Relaxed structures: ScHfZn2

One point defect at a time was put into ScHfZn2: Sc vacancy; Sc-on-Zn antisite; Zn-on-Hf antisite. The perfect cell has 32 atoms. Its lattice was held, and the atoms relaxed.

ScHfZn2 (P4/mmm), relaxed in PBEsol:
{"group": "P4/mmm", "cell": {"a": 3.251, "c": 6.654}, "sites": [["Hf", "1b", 0, 0, 0.5], ["Sc", "1a", 0, 0, 0], ["Zn", "2h", 0.5, 0.5, 0.2492]]}

A neutral Sc vacancy in ScHfZn2 (P4/mmm), 32-atom cell, relaxed in r2SCAN:
{"group": "I4/mmm", "cell": {"a": 9.256, "c": 13.447}, "sites": [["Hf", "4d", 0, 0.5, 0.25], ["Hf", "4e", 0, 0, 0.248], ["Hf", "8f", 0.25, 0.25, 0.25], ["Sc", "2b", 0, 0, 0.5], ["Sc", "4c", 0, 0.5, 0], ["Sc", "8h", 0.2448, 0.2448, 0], ["Zn", "16n", 0, 0.2425, 0.1238], ["Zn", "16n", 0, 0.249, 0.3758]]}

A neutral Sc vacancy in ScHfZn2 (P4/mmm), 32-atom cell, relaxed in PBEsol:
{"group": "I4/mmm", "cell": {"a": 9.194, "c": 13.307}, "sites": [["Hf", "4d", 0, 0.5, 0.25], ["Hf", "4e", 0, 0, 0.2495], ["Hf", "8f", 0.25, 0.25, 0.25], ["Sc", "2b", 0, 0, 0.5], ["Sc", "4c", 0, 0.5, 0], ["Sc", "8h", 0.2463, 0.2463, 0], ["Zn", "16n", 0, 0.2402, 0.1225], ["Zn", "16n", 0, 0.2495, 0.376]]}

A neutral Sc-on-Zn antisite in ScHfZn2 (P4/mmm), 32-atom cell, relaxed in r2SCAN:
{"group": "I4mm", "cell": {"a": 9.256, "c": 13.447}, "sites": [["Hf", "8d", 0, 0.2461, 0.7483], ["Hf", "8d", 0, 0.2602, 0.2534], ["Sc", "2a", 0, 0, 0.1352], ["Sc", "8d", 0, 0.2453, 0.502], ["Sc", "8d", 0, 0.2569, 0.9946], ["Zn", "2a", 0, 0, 0.3639], ["Zn", "2a", 0, 0, 0.6262], ["Zn", "2a", 0, 0, 0.8831], ["Zn", "4b", 0, 0.5, 0.122], ["Zn", "4b", 0, 0.5, 0.3771], ["Zn", "8c", 0.241, 0.241, 0.1247], ["Zn", "8c", 0.2494, 0.2494, 0.8754]]}

A neutral Sc-on-Zn antisite in ScHfZn2 (P4/mmm), 32-atom cell, relaxed in PBEsol:
{"group": "I4mm", "cell": {"a": 9.194, "c": 13.307}, "sites": [["Hf", "8d", 0, 0.2472, 0.7486], ["Hf", "8d", 0, 0.2598, 0.2528], ["Sc", "2a", 0, 0, 0.1369], ["Sc", "8d", 0, 0.2459, 0.5017], ["Sc", "8d", 0, 0.255, 0.9951], ["Zn", "2a", 0, 0, 0.3659], ["Zn", "2a", 0, 0, 0.6258], ["Zn", "2a", 0, 0, 0.8807], ["Zn", "4b", 0, 0.5, 0.1208], ["Zn", "4b", 0, 0.5, 0.3782], ["Zn", "8c", 0.2428, 0.2428, 0.1242], ["Zn", "8c", 0.2497, 0.2497, 0.8758]]}

A neutral Zn-on-Hf antisite in ScHfZn2 (P4/mmm), 32-atom cell, relaxed in r2SCAN:
{"group": "I4/mmm", "cell": {"a": 9.256, "c": 13.447}, "sites": [["Hf", "2b", 0, 0, 0.5], ["Hf", "4c", 0, 0.5, 0], ["Hf", "8h", 0.2442, 0.2442, 0], ["Sc", "4d", 0, 0.5, 0.25], ["Sc", "4e", 0, 0, 0.244], ["Sc", "8f", 0.25, 0.25, 0.25], ["Zn", "2a", 0, 0, 0], ["Zn", "16n", 0, 0.246, 0.1229], ["Zn", "16n", 0, 0.246, 0.377]]}

A neutral Zn-on-Hf antisite in ScHfZn2 (P4/mmm), 32-atom cell, relaxed in PBEsol:
{"group": "I4/mmm", "cell": {"a": 9.194, "c": 13.307}, "sites": [["Hf", "2b", 0, 0, 0.5], ["Hf", "4c", 0, 0.5, 0], ["Hf", "8h", 0.2444, 0.2444, 0], ["Sc", "4d", 0, 0.5, 0.25], ["Sc", "4e", 0, 0, 0.2445], ["Sc", "8f", 0.25, 0.25, 0.25], ["Zn", "2a", 0, 0, 0], ["Zn", "16n", 0, 0.2459, 0.1232], ["Zn", "16n", 0, 0.2462, 0.3765]]}
